Computed properties of Zn2SnSe4 (I-4)

The starting structure is a calculated one from the Alexandria database (agm002193073).

Method
Structure relaxed by r2SCAN in the program VASP. Also run on that structure: G0W0@HSE06 (VASP). Relaxed separately: PBEsol (VASP).

Computing times, on virtual CPUs of a shared Intel Xeon server
Method | k-points | One run
r2SCAN (VASP) | 9×9×9 | not given
r2SCAN (GPAW) | 9×9×9 | 8.5 min on 8 CPUs
PBEsol (VASP) | 9×9×9 | not given
OFR2 (VASP) | 9×9×9 | not given
mBJ (VASP) | 9×9×9 | not given
PBE0 (VASP) | 5×5×5 | not given
HSE06 (VASP) | 5×5×5 | not given
G0W0@HSE06 (VASP) | 3×3×3 | not given
evGW@r2SCAN (VASP) | 3×3×3 | not given
One run is the wall time to compute the 7-atom cell from scratch, at fixed geometry with those k-points, plus any analysis of its bands, orbitals and charges, which differs between methods.

The G0W0@HSE06 gap is rough, as its basis and k-mesh aren't fully converged.

Structure
The crystal is tetragonal (I-4). Its primitive cell in POSCAR format:
Zn2SnSe4
1.0
-2.813 2.813 5.6743
2.813 -2.813 5.6743
2.813 2.813 -5.6743
Zn Se Sn
2 4 1
Direct
0 0 0
0.25 0.75 0.5
0.6341 0.1213 0.0259
0.8787 0.9045 0.5127
0.0955 0.6082 0.9741
0.3918 0.3659 0.4873
0.5 0.5 0

Zn has 4 Se at 2.46 to 2.47 Å; Sn has 4 Se at 2.55 Å.

Properties
Band gap (eV): r2SCAN gives 1.26, G0W0@HSE06 gives 2.21, PBEsol gives 0.73
Formation energy (eV/atom): r2SCAN gives −0.644, PBEsol gives −0.500
Volume per atom (Å³): r2SCAN gives 25.66, PBEsol gives 24.80
Harmonic-mean electron mass (m_e): r2SCAN gives 0.152, PBEsol gives 0.099
Harmonic-mean hole mass (m_e): r2SCAN gives 0.31, PBEsol gives 0.21

In r2SCAN the gap is direct; the valence edge is mainly Se p; the conduction edge is mainly Se p, Sn s and Se s. evGW@r2SCAN tends to overestimate gaps. The self-consistent evGW@r2SCAN in the program VASP gives a band gap of 2.26 eV.

Stability
At 0 K, the machine-learned potential MACE-MPA-0 finds no imaginary vibration in a supercell of 56 atoms.